Relaxed structures: Pt3Ni5GeSi3

One point defect at a time was put into Pt3Ni5GeSi3: Ge-on-Si antisite (next to 6 Ni and 3 Pt); O interstitial. The perfect cell has 24 atoms. Its lattice was held, and the atoms relaxed.

Pt3Ni5GeSi3 (Pm), relaxed in r2SCAN+rVV10:
{"group": "Pm", "cell": {"a": 6.06, "b": 3.553, "c": 7.006, "beta": 90.31}, "sites": [["Ge", "1a", 0.7661, 0, 0.6493], ["Ni", "1a", 0.0305, 0, 0.1414], ["Ni", "1a", 0.1442, 0, 0.5672], ["Ni", "1a", 0.631, 0, 0.9448], ["Ni", "1b", 0.3582, 0.5, 0.0635], ["Ni", "1b", 0.9837, 0.5, 0.8537], ["Pt", "1a", 0.5218, 0, 0.3281], ["Pt", "1b", 0.4375, 0.5, 0.6809], ["Pt", "1b", 0.8766, 0.5, 0.4198], ["Si", "1a", 0.2501, 0, 0.8777], ["Si", "1b", 0.2526, 0.5, 0.3644], ["Si", "1b", 0.7477, 0.5, 0.1091]]}

A neutral Ge-on-Si antisite (next to 6 Ni and 3 Pt) in Pt3Ni5GeSi3 (Pm), 24-atom cell, relaxed in r2SCAN:
24
Lattice="6.0841 -3.5614 0.0021 -6.0841 -3.5614 -0.0021 -0.0251 -3.5614 -7.0278" pbc="T T T"
Ni -2.185 -8.904 -6.583
Ni -2.196 -5.342 -6.589
Ge 1.464 -8.904 -6.294
Si 1.521 -5.342 -6.25
Ni -0.282 -7.092 -5.998
Ni -0.282 -3.592 -5.998
Pt -3.162 -7.15 -4.708
Pt 2.922 -7.096 -4.706
Si -1.56 -5.342 -4.47
Si 4.568 -5.342 -4.467
Pt 0.731 -5.342 -4.087
Pt -5.328 -5.342 -4.021
Ni -0.88 -7.117 -3.041
Ni -0.88 -3.567 -3.041
Ge 1.427 -7.1 -2.469
Ge 1.427 -3.584 -2.469
Pt -2.662 -5.342 -2.253
Pt 3.438 -5.342 -2.24
Ni 0.017 -5.342 -1.089
Ni 0.111 -1.781 -1.017
Si -1.526 -3.553 -0.866
Si 4.559 -3.57 -0.864
Ni -3.814 -3.601 -0.409
Ni 2.27 -3.522 -0.406

A neutral Ge-on-Si antisite (next to 6 Ni and 3 Pt) in Pt3Ni5GeSi3 (Pm), 24-atom cell, relaxed in PBEsol:
24
Lattice="6.0082 -3.5729 0.0265 -6.0082 -3.5729 -0.0265 -0.053 -3.5729 -7.0061" pbc="T T T"
Ni -2.172 -8.932 -6.582
Ni -2.186 -5.359 -6.587
Ge 1.408 -8.932 -6.263
Si 1.471 -5.359 -6.225
Ni -0.304 -7.114 -5.956
Ni -0.304 -3.604 -5.956
Pt -3.144 -7.172 -4.724
Pt 2.864 -7.12 -4.697
Si -1.557 -5.359 -4.47
Si 4.503 -5.359 -4.445
Pt 0.728 -5.359 -4.051
Pt -5.248 -5.359 -3.999
Ni -0.899 -7.139 -3.056
Ni -0.899 -3.58 -3.056
Ge 1.391 -7.118 -2.437
Ge 1.391 -3.601 -2.437
Pt -2.662 -5.359 -2.255
Pt 3.367 -5.359 -2.224
Ni 0.028 -5.359 -1.107
Ni 0.119 -1.786 -1.035
Si -1.499 -3.564 -0.872
Si 4.509 -3.582 -0.846
Ni -3.775 -3.609 -0.409
Ni 2.233 -3.537 -0.383

A neutral Ge-on-Si antisite (next to 6 Ni and 3 Pt) in Pt3Ni5GeSi3 (Pm), 24-atom cell, relaxed in r2SCAN+rVV10:
24
Lattice="6.0598 -3.5528 0.0068 -6.0598 -3.5528 -0.0068 -0.0304 -3.5528 -7.0058" pbc="T T T"
Ni -2.178 -8.882 -6.568
Ni -2.189 -5.329 -6.574
Ge 1.452 -8.882 -6.27
Si 1.509 -5.329 -6.228
Ni -0.287 -7.076 -5.97
Ni -0.287 -3.583 -5.97
Pt -3.157 -7.132 -4.7
Pt 2.903 -7.08 -4.693
Si -1.555 -5.329 -4.461
Si 4.549 -5.329 -4.455
Pt 0.73 -5.329 -4.067
Pt -5.304 -5.329 -4.003
Ni -0.883 -7.099 -3.038
Ni -0.883 -3.559 -3.038
Ge 1.416 -7.082 -2.453
Ge 1.416 -3.576 -2.453
Pt -2.662 -5.329 -2.25
Pt 3.416 -5.329 -2.235
Ni 0.023 -5.329 -1.091
Ni 0.115 -1.776 -1.02
Si 4.544 -3.561 -0.859
Si -1.516 -3.544 -0.866
Ni -3.799 -3.591 -0.407
Ni 2.26 -3.515 -0.4

A neutral O interstitial in Pt3Ni5GeSi3 (Pm), 24-atom cell, relaxed in r2SCAN:
25
Lattice="6.0841 -3.5614 0.0021 -6.0841 -3.5614 -0.0021 -0.0251 -3.5614 -7.0278" pbc="T T T"
Ni -2.271 -8.982 -6.585
Ni -2.223 -5.38 -6.533
Si 1.536 -5.358 -6.401
Si 1.432 -8.926 -6.165
Ni 0.055 -7.047 -6.249
Ni -0.288 -3.494 -5.902
Pt -3.624 -7.146 -4.962
O -1.179 -7.451 -4.737
Pt 2.809 -7.17 -4.75
Si -1.714 -5.644 -4.395
Si 4.598 -5.539 -4.428
Pt 0.617 -5.401 -4.208
Pt -5.269 -5.452 -3.763
Ni -0.939 -3.726 -3.051
Ni -0.734 -7.123 -2.76
Ge 1.538 -7.026 -2.532
Ge 1.406 -3.84 -2.461
Pt -2.697 -5.459 -2.217
Pt 3.536 -5.374 -2.243
Ni 0.039 -1.772 -1.054
Ni 0.052 -5.371 -0.946
Si -1.522 -3.608 -0.84
Si 4.564 -3.602 -0.741
Ni -3.825 -3.534 -0.469
Ni 2.254 -3.688 -0.419

A neutral O interstitial in Pt3Ni5GeSi3 (Pm), 24-atom cell, relaxed in PBEsol:
25
Lattice="6.0082 -3.5729 0.0265 -6.0082 -3.5729 -0.0265 -0.053 -3.5729 -7.0061" pbc="T T T"
Ni -2.248 -9.004 -6.572
Ni -2.204 -5.403 -6.524
Si 1.492 -5.374 -6.388
Ni 0.017 -7.06 -6.243
Si 1.381 -8.956 -6.126
Ni -0.311 -3.522 -5.854
Pt -3.584 -7.19 -4.953
O -1.169 -7.46 -4.733
Pt 2.755 -7.199 -4.74
Si -1.733 -5.639 -4.376
Si 4.516 -5.543 -4.395
Pt 0.6 -5.429 -4.189
Pt -5.203 -5.47 -3.764
Ni -0.961 -3.743 -3.07
Ni -0.755 -7.142 -2.766
Ge 1.505 -7.041 -2.511
Ge 1.371 -3.86 -2.445
Pt -2.708 -5.468 -2.191
Pt 3.476 -5.39 -2.214
Ni 0.064 -1.783 -1.088
Ni 0.065 -5.404 -0.956
Si -1.502 -3.621 -0.856
Si 4.522 -3.619 -0.709
Ni -3.792 -3.532 -0.472
Ni 2.228 -3.709 -0.406

A neutral O interstitial in Pt3Ni5GeSi3 (Pm), 24-atom cell, relaxed in r2SCAN+rVV10:
25
Lattice="6.0598 -3.5528 0.0068 -6.0598 -3.5528 -0.0068 -0.0304 -3.5528 -7.0058" pbc="T T T"
Ni -2.259 -8.957 -6.567
Ni -2.213 -5.37 -6.519
Si 1.527 -5.345 -6.375
Ni 0.051 -7.031 -6.235
Si 1.424 -8.908 -6.145
Ni -0.291 -3.491 -5.873
Pt -3.608 -7.135 -4.938
O -1.17 -7.42 -4.724
Pt 2.792 -7.158 -4.737
Si -1.709 -5.627 -4.386
Si 4.567 -5.515 -4.414
Pt 0.618 -5.392 -4.181
Pt -5.255 -5.437 -3.76
Ni -0.948 -3.716 -3.053
Ni -0.74 -7.107 -2.754
Ge 1.526 -7.015 -2.514
Ge 1.388 -3.822 -2.445
Pt -2.699 -5.445 -2.211
Pt 3.51 -5.358 -2.236
Ni 0.05 -1.767 -1.059
Ni 0.06 -5.367 -0.95
Si -1.514 -3.6 -0.846
Si 4.549 -3.595 -0.732
Ni -3.81 -3.526 -0.464
Ni 2.248 -3.679 -0.415
